Relaxed structures from a DFT study of interstitial N in Y2O3 (Ia-3)

They can include metastable forms and reference structures, such as a clean host or a free molecule. Learned potentials proposed many of the starting structures, and made any amorphous part.

A periodic cell (NO48Y32, net moment 1 μB), relaxed in DD-RSH-CAM:
81
Lattice="0 0 -10.6087 0 10.6087 0 10.6087 0 0" pbc="T T T"
Y 2.638 2.972 -10.604
Y 5.324 5.285 -10.588
O 3.808 1.355 -9.57
O 6.796 3.896 -9.555
O 1.471 6.678 -9.574
O 9.107 9.218 -9.57
O 4.23 9.101 -9.258
O 6.667 1.024 -9.155
O 9.53 1.49 -9.237
O 1.032 3.821 -9.243
O 6.357 6.769 -9.227
O 3.912 4.231 -9.112
O 9.229 6.336 -9.142
O 1.367 9.543 -9.145
Y 5.296 2.626 -8.316
Y 10.595 7.953 -8.326
Y 2.286 5.293 -7.972
Y 7.598 5.291 -7.978
Y 2.981 10.587 -7.992
Y 8.284 10.601 -7.982
Y 10.591 2.643 -7.635
Y 5.291 7.941 -7.646
O 1.364 1.042 -6.824
O 9.202 4.25 -6.801
O 3.908 6.351 -6.808
O 6.657 9.552 -6.819
O 4.235 1.464 -6.707
O 6.34 3.805 -6.7
O 1.042 6.782 -6.667
O 9.536 9.114 -6.713
O 9.106 1.379 -6.377
O 1.444 3.917 -6.37
O 6.767 6.676 -6.377
O 3.799 9.206 -6.374
Y 10.52 5.285 -5.374
Y 2.677 7.634 -5.354
Y 2.632 2.293 -5.322
Y 7.932 2.981 -5.319
Y 5.291 5.287 -5.326
Y 7.915 8.309 -5.333
Y 5.282 10.599 -5.325
Y 10.588 10.602 -5.342
O 6.762 1.369 -4.28
O 3.844 3.874 -4.285
O 9.058 6.694 -4.279
O 1.444 9.2 -4.285
O 9.546 3.822 -3.953
O 1.028 1.467 -3.949
O 4.234 6.764 -3.936
O 6.316 9.117 -3.943
O 9.165 9.617 -3.871
O 3.901 1.02 -3.848
O 6.672 4.238 -3.838
N 1.308 6.268 -3.739
Y 5.3 2.612 -3.029
Y 10.48 8.044 -2.985
Y 8.28 5.301 -2.667
Y 2.266 10.599 -2.668
Y 7.572 10.604 -2.664
Y 3.121 5.209 -2.585
O 1.59 6.755 -2.53
Y 0 2.643 -2.322
Y 5.296 7.93 -2.303
O 9.204 1.045 -1.502
O 1.415 4.177 -1.488
O 6.679 6.322 -1.49
O 3.888 9.534 -1.515
O 6.335 1.46 -1.403
O 4.296 3.767 -1.36
O 9.489 6.8 -1.395
O 0.971 9.215 -1.387
O 1.471 1.377 -1.054
O 9.13 3.918 -1.075
O 6.768 9.207 -1.063
O 3.916 6.665 -0.98
Y 0.02 5.319 -0.066
Y 2.614 8.275 -0.068
Y 10.593 0.011 -0.006
Y 7.946 2.294 -0.022
Y 7.941 7.596 -0.007
Y 5.278 10.586 -0.022

A periodic cell (NO48Y32, charge -1), relaxed in DD-RSH-CAM:
81
Lattice="0 0 -10.6087 0 10.6087 0 10.6087 0 0" pbc="T T T"
Y 2.635 2.983 -10.601
Y 5.316 5.278 -10.599
O 3.801 1.351 -9.568
O 6.794 3.889 -9.552
O 1.462 6.675 -9.591
O 9.101 9.222 -9.575
O 4.22 9.091 -9.255
O 6.659 1.018 -9.15
O 9.522 1.491 -9.234
O 1.026 3.814 -9.23
O 6.35 6.765 -9.224
O 3.911 4.229 -9.113
O 9.216 6.338 -9.134
O 1.361 9.541 -9.147
Y 5.288 2.623 -8.315
Y 10.597 7.947 -8.319
Y 2.278 5.304 -7.956
Y 7.601 5.289 -7.96
Y 2.975 10.571 -7.977
Y 8.279 10.594 -7.977
Y 10.584 2.653 -7.618
Y 5.268 7.931 -7.619
O 1.355 1.039 -6.821
O 9.204 4.246 -6.793
O 3.898 6.335 -6.791
O 6.654 9.551 -6.812
O 4.235 1.461 -6.705
O 6.345 3.788 -6.705
O 1.039 6.791 -6.721
O 9.526 9.117 -6.712
O 9.086 1.379 -6.382
O 1.461 3.905 -6.375
O 6.763 6.67 -6.379
O 3.803 9.207 -6.368
Y 2.628 2.289 -5.324
Y 7.938 2.987 -5.313
Y 5.284 5.276 -5.32
Y 10.59 5.31 -5.306
Y 7.918 8.299 -5.322
Y 5.27 10.585 -5.32
Y 10.571 10.604 -5.328
Y 2.633 7.592 -5.238
O 6.759 1.363 -4.274
O 3.83 3.864 -4.279
O 9.029 6.681 -4.276
O 1.426 9.274 -4.339
O 1.02 1.491 -3.94
O 9.522 3.795 -3.935
N 1.311 6.252 -3.858
O 4.352 6.723 -3.94
O 6.32 9.118 -3.933
O 9.171 9.586 -3.858
O 3.893 1.019 -3.842
O 6.67 4.225 -3.829
Y 5.288 2.619 -3.023
Y 10.547 7.957 -2.995
O 1.904 7.071 -2.801
Y 8.283 5.291 -2.671
Y 2.249 10.59 -2.682
Y 7.577 10.595 -2.669
Y 3.041 5.251 -2.616
Y 10.598 2.657 -2.314
Y 5.29 7.913 -2.304
O 9.2 1.048 -1.5
O 1.391 4.214 -1.452
O 6.692 6.322 -1.48
O 3.883 9.538 -1.517
O 6.326 1.452 -1.397
O 4.271 3.772 -1.366
O 9.519 6.778 -1.383
O 0.96 9.222 -1.386
O 1.468 1.39 -1.059
O 9.115 3.912 -1.059
O 6.767 9.202 -1.058
O 3.92 6.666 -0.962
Y 2.601 8.264 -0.094
Y 10.593 0.011 -0.007
Y 7.936 2.285 -0.019
Y 10.607 5.3 -0.029
Y 7.94 7.589 -0.002
Y 5.267 10.574 -0.018

A periodic cell (NO48Y32, charge -2, net moment 1 μB), relaxed in DD-RSH-CAM:
81
Lattice="0 0 -10.6087 0 10.6087 0 10.6087 0 0" pbc="T T T"
Y 5.28 0.019 -10.575
Y 10.544 0.083 -10.593
Y 2.619 3.044 -10.576
Y 0.014 5.362 -10.586
Y 7.952 7.657 -10.57
Y 2.615 8.347 -10.595
O 3.783 1.411 -9.529
O 1.483 6.752 -9.508
O 9.101 9.289 -9.539
O 6.792 3.96 -9.371
O 9.566 1.54 -9.197
O 1.046 3.883 -9.179
O 6.361 6.828 -9.209
O 4.206 9.152 -9.194
O 6.647 1.107 -9.13
O 3.914 4.279 -9.117
O 9.223 6.416 -9.084
O 1.346 9.626 -9.103
Y 5.283 2.708 -8.274
Y 10.588 8.016 -8.279
Y 8.28 0.091 -7.973
Y 2.973 0.05 -7.929
Y 2.303 5.347 -7.941
Y 7.582 5.369 -7.92
Y 10.592 2.7 -7.592
Y 5.289 8.008 -7.604
O 1.367 1.096 -6.756
O 9.215 4.306 -6.77
O 3.89 6.428 -6.798
O 6.663 9.637 -6.786
O 4.228 1.539 -6.66
O 6.303 3.872 -6.675
O 1.016 6.836 -6.67
O 9.539 9.185 -6.673
O 9.112 1.43 -6.347
O 1.484 3.974 -6.316
O 6.75 6.768 -6.341
O 3.797 9.286 -6.327
Y 5.281 0.095 -5.263
Y 10.579 0.054 -5.283
Y 7.926 3.069 -5.309
Y 5.28 5.362 -5.303
Y 10.568 5.353 -5.268
Y 2.612 7.662 -5.301
Y 7.929 8.355 -5.282
Y 2.667 2.355 -5.245
O 9.12 6.746 -4.279
O 6.794 1.464 -4.223
O 3.833 3.987 -4.225
O 1.448 9.269 -4.242
O 6.723 4.387 -4.017
O 1.033 1.526 -3.904
O 9.554 3.833 -3.896
O 4.188 6.861 -3.94
O 6.308 9.204 -3.93
O 3.882 1.065 -3.805
O 1.344 6.401 -3.812
O 9.196 9.604 -3.808
Y 10.553 7.974 -2.985
Y 5.442 2.861 -2.848
Y 7.555 0.028 -2.625
Y 2.269 0.057 -2.635
Y 2.952 5.349 -2.629
Y 8.219 5.207 -2.542
Y 10.604 2.705 -2.263
Y 5.18 8.053 -2.34
N 6.669 6.571 -1.575
O 9.169 1.108 -1.494
O 1.361 4.323 -1.465
O 6.246 1.352 -1.391
O 4.06 3.837 -1.373
O 6.715 3.988 -1.435
O 0.993 9.173 -1.363
O 3.847 9.628 -1.434
O 9.57 6.816 -1.342
O 3.753 6.734 -1.07
O 1.445 1.426 -1.023
O 6.749 9.226 -1.028
O 9.309 3.93 -0.942
Y 7.792 2.509 -0.139
Y 5.413 5.211 -0.111

A periodic cell (NO48Y32, charge -3), relaxed in DD-RSH-CAM:
81
Lattice="0 0 -10.6087 0 10.6087 0 10.6087 0 0" pbc="T T T"
Y 5.273 0.022 -10.582
Y 10.55 0.08 -10.589
Y 2.624 3.063 -10.576
Y 0 5.376 -10.59
Y 2.627 8.343 -10.603
O 3.771 1.421 -9.522
O 1.482 6.758 -9.505
O 9.119 9.308 -9.53
O 6.806 3.96 -9.381
O 9.578 1.536 -9.189
O 1.039 3.886 -9.177
O 6.356 6.835 -9.186
O 4.202 9.151 -9.186
O 6.647 1.114 -9.127
O 3.895 4.268 -9.099
O 9.223 6.414 -9.083
O 1.353 9.63 -9.105
Y 5.281 2.725 -8.282
Y 10.576 8.016 -8.292
Y 8.284 0.088 -7.979
Y 2.976 0.051 -7.932
Y 2.299 5.35 -7.945
Y 7.579 5.381 -7.937
Y 10.59 2.706 -7.59
Y 5.291 8.002 -7.609
O 1.367 1.096 -6.755
O 9.213 4.309 -6.77
O 3.885 6.431 -6.798
O 6.661 9.636 -6.79
O 4.232 1.538 -6.66
O 6.301 3.881 -6.681
O 1.013 6.839 -6.666
O 9.54 9.19 -6.67
O 9.112 1.433 -6.344
O 1.479 3.973 -6.316
O 6.748 6.771 -6.332
O 3.795 9.289 -6.324
Y 5.284 0.084 -5.262
Y 10.578 0.057 -5.277
Y 7.927 3.078 -5.307
Y 5.274 5.366 -5.302
Y 10.556 5.352 -5.256
Y 2.616 7.662 -5.294
Y 7.932 8.359 -5.278
Y 2.665 2.354 -5.248
O 9.127 6.763 -4.301
O 6.79 1.46 -4.239
O 3.82 3.985 -4.241
O 1.45 9.273 -4.243
O 6.701 4.377 -4.022
O 1.034 1.527 -3.901
O 9.553 3.822 -3.906
O 4.193 6.857 -3.945
O 6.327 9.204 -3.925
O 3.88 1.059 -3.813
O 1.346 6.402 -3.814
O 9.202 9.61 -3.805
Y 10.548 7.967 -2.984
Y 5.432 2.832 -2.863
Y 7.549 0.034 -2.618
Y 2.277 0.051 -2.625
Y 2.962 5.359 -2.629
Y 8.113 5.225 -2.486
Y 10.594 2.725 -2.26
Y 5.276 7.996 -2.29
O 9.171 1.11 -1.492
O 1.363 4.331 -1.467
N 6.675 6.57 -1.515
O 6.207 1.324 -1.415
O 4.064 3.835 -1.395
O 6.742 3.844 -1.45
O 0.997 9.177 -1.366
O 3.848 9.626 -1.422
O 9.599 6.822 -1.347
O 3.736 6.731 -1.069
O 1.449 1.434 -1.024
O 6.771 9.326 -0.983
O 9.31 3.928 -0.913
Y 5.482 5.212 -0.2
Y 7.796 2.48 -0.136
Y 7.894 7.663 -0.028

A periodic cell (NO48Y32, charge +1), relaxed in DD-RSH-CAM:
81
Lattice="0 0 -10.6087 0 10.6087 0 10.6087 0 0" pbc="T T T"
Y 10.559 0.137 -10.585
O 3.94 1.429 -9.635
O 6.768 3.96 -9.582
O 1.472 6.784 -9.543
O 9.157 9.264 -9.549
O 9.375 1.613 -9.275
O 1.03 3.866 -9.259
O 4.287 9.116 -9.27
O 6.362 6.808 -9.234
O 6.658 1.054 -9.137
O 3.904 4.283 -9.144
O 9.217 6.358 -9.135
O 1.346 9.668 -8.817
N 1.22 0.473 -8.551
Y 5.327 2.704 -8.342
Y 10.53 7.906 -8.249
Y 3.292 0.026 -7.995
Y 8.271 0.029 -7.975
Y 2.292 5.309 -7.972
Y 7.601 5.313 -7.973
Y 10.533 2.677 -7.713
Y 5.32 7.938 -7.6
O 1.214 0.671 -7.133
O 9.232 4.261 -6.826
O 3.914 6.346 -6.79
O 6.678 9.577 -6.795
O 4.253 1.529 -6.676
O 6.361 3.836 -6.699
O 1.035 6.754 -6.68
O 9.514 9.1 -6.67
O 9.147 1.386 -6.372
O 1.476 3.819 -6.408
O 6.789 6.692 -6.361
O 3.881 9.215 -6.32
Y 2.727 2.367 -5.263
Y 7.962 3.01 -5.323
Y 0.008 5.285 -5.306
Y 5.318 5.317 -5.313
Y 2.658 7.615 -5.311
Y 7.946 8.291 -5.303
Y 5.332 10.606 -5.269
Y 10.544 10.551 -5.282
O 6.814 1.393 -4.267
O 3.815 3.933 -4.267
O 9.149 6.691 -4.266
O 1.473 9.225 -4.244
O 1.067 1.49 -4.037
O 9.558 3.826 -3.943
O 4.265 6.794 -3.931
O 6.368 9.136 -3.925
O 3.935 1.076 -3.81
O 6.691 4.266 -3.832
O 1.391 6.351 -3.825
O 9.233 9.556 -3.818
Y 5.324 2.67 -3.001
Y 0.015 7.955 -2.985
Y 2.302 0.012 -2.66
Y 7.627 0.013 -2.661
Y 3.007 5.32 -2.653
Y 8.305 5.327 -2.671
Y 0.01 2.686 -2.338
Y 5.322 7.967 -2.329
O 9.242 1.084 -1.506
O 1.391 4.278 -1.502
O 6.687 6.372 -1.492
O 3.93 9.561 -1.518
O 6.361 1.493 -1.426
O 4.266 3.844 -1.395
O 9.56 6.812 -1.391
O 1.056 9.168 -1.307
O 1.479 1.414 -1.103
O 9.138 3.956 -1.087
O 3.806 6.719 -1.057
O 6.82 9.238 -1.075
Y 5.349 0.026 -0.06
Y 7.912 2.373 -0.051
Y 2.656 2.995 -0.007
Y 0.008 5.332 -0.031
Y 5.297 5.334 -0.009
Y 7.965 7.632 -0.014
Y 2.698 8.299 -0.047
